Relaxed structures: Ga2AlNAs2

In Ga2AlNAs2, every As atom was replaced by Sb or Bi. Each began in the structure of Ga2AlNAs2, and the atoms and the lattice relaxed within its symmetry.

Ga2AlNSb2 (I-4m2), held on the lattice of Ga2AlNAs2, relaxed in PBE (VASP):
{"group": "I-4m2", "cell": {"a": 3.79, "c": 15.981}, "sites": [["Al", "2a", 0, 0, 0], ["Ga", "4e", 0, 0, 0.297], ["N", "2c", 0, 0.5, 0.25], ["Sb", "4f", 0, 0.5, 0.6001]]}
